Orthorhombic LaVSb3 from first principles

The starting structure is Materials Project mp-1211432.

Method
VASP relaxed the atoms and the lattice in PBE, with PBE PAW potentials (V_pv, Sb, La), a 520 eV cutoff, Gaussian smearing of 0.1 eV and 2×4×4 k-points along the computed cell's own vectors. The spins are collinear and spin–orbit coupling is left out, so no moment has an orbital part. An atom's moment is the part within a sphere round it, so the atoms' moments needn't add up to the cell's. In a test, such moments on V to Ni lay typically 0.2 to 0.4 μB from measured ordered moments. In a test, a search of spin orders like the one below ended with antiparallel spins for three in four known antiferromagnets, and with parallel ones for seven in eight ferromagnets.

Computing times, on virtual CPUs of a shared Intel Xeon server
Method | k-points | Work | Runs | Total CPU time
PBE (VASP) | 2×4×4 | 1 cell of 20 atoms, relaxed | 10 | 9.5 h
A total includes any relaxation, mostly from another method's geometry, and further runs for band edges, spin states, other properties or references, whose cells and meshes can differ.

The PBE formation energy is against the pure elements, each relaxed by the same method, and has no fitted corrections. In a test on known compounds, such values lay typically 0.05 eV per atom from measured enthalpies, and over 0.18 in one case of ten. It doesn't show whether the crystal is stable against other compounds.

Results
Property | Method and value
Net spin moment of the 20-atom cell | PBE gives 0.00 μB
Formation energy | PBE gives −0.586 eV/atom
Volume | PBE gives 25.97 Å³ per atom

In PBE the state given has antiparallel spins that cancel, and no gap or one of under 0.1 eV. Its spins started with sizes of 2.5 μB on V. The crystal was first relaxed from a start with parallel spins, and two other patterns of signs were then tried at that geometry. The lower lay 22 meV per atom of V below the first state, so it was relaxed in its turn and is the one given. The first had parallel spins, with a net moment of 3.30 μB for this cell. An order that wasn't tried may lie lower. The relaxation kept the symmetry of the atoms and their starting spins. Any distortions of under 0.02 Å were then averaged out.

Structure
The crystal is orthorhombic (Pbcm). Its 20-atom cell in fractional coordinates:
a, b, c = 13.511, 6.311, 6.093 Å; α, β, γ = 90°, 90°, 90°
V 0.0894 0.75 0
V 0.9106 0.25 0
V 0.9106 0.25 0.5
V 0.0894 0.75 0.5
Sb 0.4995 0.75 0
Sb 0.5005 0.25 0
Sb 0.5005 0.25 0.5
Sb 0.4995 0.75 0.5
Sb 0.9336 0.607 0.25
Sb 0.0664 0.393 0.75
Sb 0.0664 0.107 0.25
Sb 0.9336 0.893 0.75
Sb 0.7855 0.0005 0.25
Sb 0.2145 0.9995 0.75
Sb 0.2145 0.5005 0.25
Sb 0.7855 0.4995 0.75
La 0.6912 0.501 0.25
La 0.3088 0.499 0.75
La 0.3088 0.001 0.25
La 0.6912 0.999 0.75

Spin moments in μB, in the same order of atoms:
PBE: 1.27 −1.27 1.27 −1.27 0.00 0.00 0.00 0.00 0.00 0.00 0.00 0.00 0.00 0.00 0.00 0.00 0.00 0.00 0.00 0.00